Relaxed structures: Mg2CdZn5O8

Biaxial strain was applied to Mg2CdZn5O8 in the (001) plane. Positive strain is tensile. Indices refer to the conventional cell of the ordered crystal (Cm). The atoms and the rest of the lattice relaxed, so that the only stress is the imposed one.

Mg2CdZn5O8 (Cm), relaxed in PBEsol (VASP):
{"group": "Cm", "cell": {"a": 21.824, "b": 3.288, "c": 5.702, "beta": 104.94}, "sites": [["Cd", "2a", 0.4975, 0, 0.833], ["Mg", "2a", 0.1282, 0.5, 0.3028], ["Mg", "2a", 0.2527, 0, 0.5873], ["O", "2a", 0.034, 0.5, 0.2225], ["O", "2a", 0.0371, 0, 0.6794], ["O", "2a", 0.1547, 0.5, 0.9918], ["O", "2a", 0.1591, 0, 0.4895], ["O", "2a", 0.277, 0.5, 0.4421], ["O", "2a", 0.2786, 0, 0.9492], ["O", "2a", 0.3932, 0, 0.7257], ["O", "2a", 0.4052, 0.5, 0.2368], ["Zn", "2a", 0.0006, 0, 0.3317], ["Zn", "2a", 0.1301, 0, 0.7904], ["Zn", "2a", 0.2487, 0.5, 0.084], ["Zn", "2a", 0.3704, 0.5, 0.5272], ["Zn", "2a", 0.3724, 0, 0.0462]]}

Mg2CdZn5O8 (Cm), relaxed in LDA (SIESTA):
{"group": "Cm", "cell": {"a": 21.445, "b": 3.26, "c": 5.658, "beta": 105.13}, "sites": [["Cd", "2a", 0.4978, 0, 0.8329], ["Mg", "2a", 0.1285, 0.5, 0.3029], ["Mg", "2a", 0.2542, 0, 0.5889], ["O", "2a", 0.033, 0.5, 0.2216], ["O", "2a", 0.0366, 0, 0.6786], ["O", "2a", 0.1542, 0.5, 0.9894], ["O", "2a", 0.1593, 0, 0.4911], ["O", "2a", 0.2771, 0.5, 0.4394], ["O", "2a", 0.2784, 0, 0.9512], ["O", "2a", 0.3924, 0, 0.7262], ["O", "2a", 0.4048, 0.5, 0.2368], ["Zn", "2a", 0.0003, 0, 0.3316], ["Zn", "2a", 0.1304, 0, 0.7902], ["Zn", "2a", 0.2487, 0.5, 0.0831], ["Zn", "2a", 0.371, 0.5, 0.5275], ["Zn", "2a", 0.3727, 0, 0.0482]]}

Mg2CdZn5O8 (Cm), -1% biaxial strain in the (001) plane, relaxed in r2SCAN (VASP):
{"group": "Cm", "cell": {"a": 21.611, "b": 3.254, "c": 5.769, "beta": 104.67}, "sites": [["Cd", "2a", 0.4983, 0, 0.8386], ["Mg", "2a", 0.1291, 0.5, 0.3047], ["Mg", "2a", 0.2531, 0, 0.5876], ["O", "2a", 0.0347, 0.5, 0.2221], ["O", "2a", 0.0365, 0, 0.6755], ["O", "2a", 0.154, 0.5, 0.9949], ["O", "2a", 0.1592, 0, 0.4922], ["O", "2a", 0.2767, 0.5, 0.4388], ["O", "2a", 0.2777, 0, 0.9437], ["O", "2a", 0.3928, 0, 0.7263], ["O", "2a", 0.4048, 0.5, 0.2361], ["Zn", "2a", 0.0009, 0, 0.3335], ["Zn", "2a", 0.13, 0, 0.7908], ["Zn", "2a", 0.2487, 0.5, 0.0848], ["Zn", "2a", 0.371, 0.5, 0.5259], ["Zn", "2a", 0.3721, 0, 0.0439]]}

Mg2CdZn5O8 (Cm), -1% biaxial strain in the (001) plane, relaxed in PBEsol (VASP):
{"group": "Cm", "cell": {"a": 21.606, "b": 3.255, "c": 5.761, "beta": 104.59}, "sites": [["Cd", "2a", 0.498, 0, 0.8385], ["Mg", "2a", 0.1287, 0.5, 0.3038], ["Mg", "2a", 0.2533, 0, 0.5884], ["O", "2a", 0.034, 0.5, 0.2218], ["O", "2a", 0.0366, 0, 0.6772], ["O", "2a", 0.154, 0.5, 0.9932], ["O", "2a", 0.1592, 0, 0.4918], ["O", "2a", 0.2768, 0.5, 0.4383], ["O", "2a", 0.2781, 0, 0.9457], ["O", "2a", 0.3929, 0, 0.7256], ["O", "2a", 0.4048, 0.5, 0.2358], ["Zn", "2a", 0.0006, 0, 0.3347], ["Zn", "2a", 0.1302, 0, 0.7901], ["Zn", "2a", 0.2487, 0.5, 0.085], ["Zn", "2a", 0.371, 0.5, 0.5255], ["Zn", "2a", 0.3725, 0, 0.0441]]}

Mg2CdZn5O8 (Cm), -1% biaxial strain in the (001) plane, relaxed in LDA (SIESTA):
{"group": "Cm", "cell": {"a": 21.234, "b": 3.227, "c": 5.722, "beta": 104.89}, "sites": [["Cd", "2a", 0.4984, 0, 0.8384], ["Mg", "2a", 0.1292, 0.5, 0.3041], ["Mg", "2a", 0.255, 0, 0.5904], ["O", "2a", 0.0331, 0.5, 0.2206], ["O", "2a", 0.036, 0, 0.6761], ["O", "2a", 0.1534, 0.5, 0.9909], ["O", "2a", 0.1594, 0, 0.4938], ["O", "2a", 0.2768, 0.5, 0.4356], ["O", "2a", 0.2778, 0, 0.9478], ["O", "2a", 0.3919, 0, 0.726], ["O", "2a", 0.4044, 0.5, 0.2358], ["Zn", "2a", 0.0005, 0, 0.3344], ["Zn", "2a", 0.1305, 0, 0.7898], ["Zn", "2a", 0.2486, 0.5, 0.0843], ["Zn", "2a", 0.3716, 0.5, 0.5255], ["Zn", "2a", 0.3727, 0, 0.0459]]}

Mg2CdZn5O8 (Cm), -0.5% biaxial strain in the (001) plane, relaxed in r2SCAN (VASP):
{"group": "Cm", "cell": {"a": 21.72, "b": 3.27, "c": 5.74, "beta": 104.79}, "sites": [["Cd", "2a", 0.4979, 0, 0.8366], ["Mg", "2a", 0.1289, 0.5, 0.3044], ["Mg", "2a", 0.2527, 0, 0.5864], ["O", "2a", 0.0347, 0.5, 0.2231], ["O", "2a", 0.0367, 0, 0.6774], ["O", "2a", 0.1543, 0.5, 0.9943], ["O", "2a", 0.1591, 0, 0.4911], ["O", "2a", 0.2768, 0.5, 0.44], ["O", "2a", 0.2779, 0, 0.9447], ["O", "2a", 0.393, 0, 0.7259], ["O", "2a", 0.405, 0.5, 0.2362], ["Zn", "2a", 0.001, 0, 0.333], ["Zn", "2a", 0.1299, 0, 0.7912], ["Zn", "2a", 0.2487, 0.5, 0.0837], ["Zn", "2a", 0.3708, 0.5, 0.5266], ["Zn", "2a", 0.372, 0, 0.0445]]}

Mg2CdZn5O8 (Cm), -0.5% biaxial strain in the (001) plane, relaxed in PBEsol (VASP):
{"group": "Cm", "cell": {"a": 21.715, "b": 3.272, "c": 5.731, "beta": 104.76}, "sites": [["Cd", "2a", 0.4978, 0, 0.8357], ["Mg", "2a", 0.1284, 0.5, 0.3034], ["Mg", "2a", 0.253, 0, 0.5879], ["O", "2a", 0.034, 0.5, 0.2221], ["O", "2a", 0.0368, 0, 0.6782], ["O", "2a", 0.1544, 0.5, 0.9925], ["O", "2a", 0.1591, 0, 0.4907], ["O", "2a", 0.2769, 0.5, 0.4402], ["O", "2a", 0.2783, 0, 0.9474], ["O", "2a", 0.3931, 0, 0.7256], ["O", "2a", 0.405, 0.5, 0.2363], ["Zn", "2a", 0.0006, 0, 0.3332], ["Zn", "2a", 0.1302, 0, 0.7903], ["Zn", "2a", 0.2487, 0.5, 0.0845], ["Zn", "2a", 0.3707, 0.5, 0.5263], ["Zn", "2a", 0.3725, 0, 0.0451]]}

Mg2CdZn5O8 (Cm), -0.5% biaxial strain in the (001) plane, relaxed in LDA (SIESTA):
{"group": "Cm", "cell": {"a": 21.341, "b": 3.243, "c": 5.689, "beta": 104.99}, "sites": [["Cd", "2a", 0.498, 0, 0.8357], ["Mg", "2a", 0.1289, 0.5, 0.3036], ["Mg", "2a", 0.2546, 0, 0.5897], ["O", "2a", 0.0331, 0.5, 0.2211], ["O", "2a", 0.0363, 0, 0.6773], ["O", "2a", 0.1538, 0.5, 0.9902], ["O", "2a", 0.1593, 0, 0.4925], ["O", "2a", 0.2769, 0.5, 0.4375], ["O", "2a", 0.2781, 0, 0.9495], ["O", "2a", 0.3922, 0, 0.7261], ["O", "2a", 0.4046, 0.5, 0.2362], ["Zn", "2a", 0.0004, 0, 0.333], ["Zn", "2a", 0.1305, 0, 0.7901], ["Zn", "2a", 0.2486, 0.5, 0.0837], ["Zn", "2a", 0.3713, 0.5, 0.5264], ["Zn", "2a", 0.3727, 0, 0.047]]}

Mg2CdZn5O8 (Cm), +0.5% biaxial strain in the (001) plane, relaxed in r2SCAN (VASP):
{"group": "Cm", "cell": {"a": 21.913, "b": 3.303, "c": 5.683, "beta": 104.9}, "sites": [["Cd", "2a", 0.4973, 0, 0.1636], ["Mg", "2a", 0.1283, 0.5, 0.9533], ["Mg", "2a", 0.2521, 0, 0.919], ["O", "2a", 0.0346, 0.5, 0.8455], ["O", "2a", 0.0372, 0, 0.3943], ["O", "2a", 0.1549, 0.5, 0.3169], ["O", "2a", 0.159, 0, 0.829], ["O", "2a", 0.2769, 0.5, 0.1102], ["O", "2a", 0.2784, 0, 0.6087], ["O", "2a", 0.3933, 0, 0.0609], ["O", "2a", 0.4054, 0.5, 0.5736], ["Zn", "2a", 0.0011, 0, 0.6714], ["Zn", "2a", 0.1298, 0, 0.4679], ["Zn", "2a", 0.2487, 0.5, 0.4146], ["Zn", "2a", 0.3702, 0.5, 0.2122], ["Zn", "2a", 0.3722, 0, 0.6982]]}

Mg2CdZn5O8 (Cm), +0.5% biaxial strain in the (001) plane, relaxed in PBEsol (VASP):
{"group": "Cm", "cell": {"a": 21.905, "b": 3.305, "c": 5.673, "beta": 104.86}, "sites": [["Cd", "2a", 0.4972, 0, 0.1643], ["Mg", "2a", 0.1279, 0.5, 0.9538], ["Mg", "2a", 0.2525, 0, 0.9182], ["O", "2a", 0.0339, 0.5, 0.845], ["O", "2a", 0.0373, 0, 0.3939], ["O", "2a", 0.155, 0.5, 0.3191], ["O", "2a", 0.159, 0, 0.8298], ["O", "2a", 0.2771, 0.5, 0.1101], ["O", "2a", 0.2788, 0, 0.6067], ["O", "2a", 0.3934, 0, 0.0609], ["O", "2a", 0.4053, 0.5, 0.5732], ["Zn", "2a", 0.0006, 0, 0.6709], ["Zn", "2a", 0.1301, 0, 0.4698], ["Zn", "2a", 0.2487, 0.5, 0.414], ["Zn", "2a", 0.3702, 0.5, 0.2123], ["Zn", "2a", 0.3725, 0, 0.6976]]}

Mg2CdZn5O8 (Cm), +0.5% biaxial strain in the (001) plane, relaxed in LDA (SIESTA):
{"group": "Cm", "cell": {"a": 21.526, "b": 3.276, "c": 5.626, "beta": 104.99}, "sites": [["Cd", "2a", 0.0025, 0.5, 0.8353], ["Mg", "2a", 0.2462, 0.5, 0.0805], ["Mg", "2a", 0.3718, 0, 0.046], ["O", "2a", 0.095, 0, 0.4271], ["O", "2a", 0.1073, 0.5, 0.9406], ["O", "2a", 0.2213, 0.5, 0.3956], ["O", "2a", 0.2228, 0, 0.887], ["O", "2a", 0.3408, 0.5, 0.1715], ["O", "2a", 0.3455, 0, 0.6796], ["O", "2a", 0.4631, 0.5, 0.6064], ["O", "2a", 0.467, 0, 0.1563], ["Zn", "2a", 0.1273, 0.5, 0.3034], ["Zn", "2a", 0.1292, 0, 0.7866], ["Zn", "2a", 0.2513, 0, 0.5851], ["Zn", "2a", 0.3697, 0.5, 0.5298], ["Zn", "2a", 0.4997, 0.5, 0.3297]]}

Mg2CdZn5O8 (Cm), +1% biaxial strain in the (001) plane, relaxed in r2SCAN (VASP):
{"group": "Cm", "cell": {"a": 21.95, "b": 3.319, "c": 5.655, "beta": 104.42}, "sites": [["Cd", "2a", 0.497, 0, 0.1661], ["Mg", "2a", 0.1281, 0.5, 0.9533], ["Mg", "2a", 0.2519, 0, 0.9187], ["O", "2a", 0.0345, 0.5, 0.8452], ["O", "2a", 0.0374, 0, 0.3934], ["O", "2a", 0.1552, 0.5, 0.3182], ["O", "2a", 0.1589, 0, 0.8298], ["O", "2a", 0.2769, 0.5, 0.1082], ["O", "2a", 0.2788, 0, 0.6073], ["O", "2a", 0.3933, 0, 0.0614], ["O", "2a", 0.4056, 0.5, 0.5733], ["Zn", "2a", 0.0011, 0, 0.6729], ["Zn", "2a", 0.1297, 0, 0.4677], ["Zn", "2a", 0.2487, 0.5, 0.4153], ["Zn", "2a", 0.3698, 0.5, 0.211], ["Zn", "2a", 0.3724, 0, 0.6976]]}

Mg2CdZn5O8 (Cm), +1% biaxial strain in the (001) plane, relaxed in PBEsol (VASP):
{"group": "Cm", "cell": {"a": 21.944, "b": 3.321, "c": 5.645, "beta": 104.39}, "sites": [["Cd", "2a", 0.003, 0.5, 0.8335], ["Mg", "2a", 0.2478, 0.5, 0.0815], ["Mg", "2a", 0.3723, 0, 0.0459], ["O", "2a", 0.0945, 0, 0.4272], ["O", "2a", 0.1065, 0.5, 0.939], ["O", "2a", 0.221, 0.5, 0.3946], ["O", "2a", 0.2228, 0, 0.8915], ["O", "2a", 0.341, 0.5, 0.169], ["O", "2a", 0.3447, 0, 0.6794], ["O", "2a", 0.4625, 0.5, 0.6072], ["O", "2a", 0.4661, 0, 0.1557], ["Zn", "2a", 0.1275, 0.5, 0.3037], ["Zn", "2a", 0.1301, 0, 0.7892], ["Zn", "2a", 0.2513, 0, 0.5853], ["Zn", "2a", 0.37, 0.5, 0.5302], ["Zn", "2a", 0.4994, 0.5, 0.3278]]}

Mg2CdZn5O8 (Cm), +1% biaxial strain in the (001) plane, relaxed in LDA (SIESTA):
{"group": "Cm", "cell": {"a": 21.568, "b": 3.292, "c": 5.594, "beta": 104.53}, "sites": [["Cd", "2a", 0.0028, 0.5, 0.833], ["Mg", "2a", 0.2465, 0.5, 0.0804], ["Mg", "2a", 0.3721, 0, 0.0458], ["O", "2a", 0.0948, 0, 0.4273], ["O", "2a", 0.1071, 0.5, 0.9403], ["O", "2a", 0.2211, 0.5, 0.397], ["O", "2a", 0.2227, 0, 0.8888], ["O", "2a", 0.3409, 0.5, 0.1702], ["O", "2a", 0.3451, 0, 0.6779], ["O", "2a", 0.4629, 0.5, 0.6075], ["O", "2a", 0.4671, 0, 0.157], ["Zn", "2a", 0.1272, 0.5, 0.3046], ["Zn", "2a", 0.1295, 0, 0.7881], ["Zn", "2a", 0.2513, 0, 0.5844], ["Zn", "2a", 0.3697, 0.5, 0.5299], ["Zn", "2a", 0.4997, 0.5, 0.3285]]}

Mg2CdZn5O8 (Cm), +1% biaxial strain in the (001) plane, other dimensions held, relaxed in r2SCAN (VASP):
{"group": "Cm", "cell": {"a": 22.033, "b": 3.319, "c": 5.716, "beta": 104.96}, "sites": [["Cd", "2a", 0.4975, 0, 0.1638], ["Mg", "2a", 0.1282, 0.5, 0.9533], ["Mg", "2a", 0.252, 0, 0.9188], ["O", "2a", 0.0344, 0.5, 0.8454], ["O", "2a", 0.0372, 0, 0.3943], ["O", "2a", 0.155, 0.5, 0.3173], ["O", "2a", 0.1589, 0, 0.8288], ["O", "2a", 0.2769, 0.5, 0.1103], ["O", "2a", 0.2785, 0, 0.6089], ["O", "2a", 0.3935, 0, 0.0613], ["O", "2a", 0.4053, 0.5, 0.5733], ["Zn", "2a", 0.0011, 0, 0.6708], ["Zn", "2a", 0.1298, 0, 0.4681], ["Zn", "2a", 0.2487, 0.5, 0.4146], ["Zn", "2a", 0.3701, 0.5, 0.2118], ["Zn", "2a", 0.3722, 0, 0.6986]]}

Mg2CdZn5O8 (Cm), +1% biaxial strain in the (001) plane, other dimensions held, relaxed in PBEsol (VASP):
{"group": "Cm", "cell": {"a": 22.027, "b": 3.321, "c": 5.706, "beta": 104.93}, "sites": [["Cd", "2a", 0.0026, 0.5, 0.8357], ["Mg", "2a", 0.2476, 0.5, 0.0817], ["Mg", "2a", 0.3722, 0, 0.0463], ["O", "2a", 0.0948, 0, 0.427], ["O", "2a", 0.1064, 0.5, 0.9388], ["O", "2a", 0.2212, 0.5, 0.3929], ["O", "2a", 0.2228, 0, 0.8894], ["O", "2a", 0.3411, 0.5, 0.1705], ["O", "2a", 0.3449, 0, 0.6806], ["O", "2a", 0.4628, 0.5, 0.6062], ["O", "2a", 0.4662, 0, 0.1553], ["Zn", "2a", 0.1276, 0.5, 0.3021], ["Zn", "2a", 0.1298, 0, 0.7881], ["Zn", "2a", 0.2512, 0, 0.586], ["Zn", "2a", 0.3701, 0.5, 0.5302], ["Zn", "2a", 0.4995, 0.5, 0.3298]]}

Mg2CdZn5O8 (Cm), +1% biaxial strain in the (001) plane, other dimensions held, relaxed in LDA (SIESTA):
{"group": "Cm", "cell": {"a": 21.641, "b": 3.292, "c": 5.661, "beta": 105.05}, "sites": [["Cd", "2a", 0.0023, 0.5, 0.835], ["Mg", "2a", 0.2463, 0.5, 0.0806], ["Mg", "2a", 0.372, 0, 0.0462], ["O", "2a", 0.0951, 0, 0.4274], ["O", "2a", 0.1071, 0.5, 0.9402], ["O", "2a", 0.2212, 0.5, 0.3953], ["O", "2a", 0.2227, 0, 0.8866], ["O", "2a", 0.341, 0.5, 0.1721], ["O", "2a", 0.3453, 0, 0.6793], ["O", "2a", 0.4632, 0.5, 0.6063], ["O", "2a", 0.4673, 0, 0.1564], ["Zn", "2a", 0.1272, 0.5, 0.3029], ["Zn", "2a", 0.1292, 0, 0.7868], ["Zn", "2a", 0.2512, 0, 0.5851], ["Zn", "2a", 0.3697, 0.5, 0.53], ["Zn", "2a", 0.4998, 0.5, 0.3304]]}
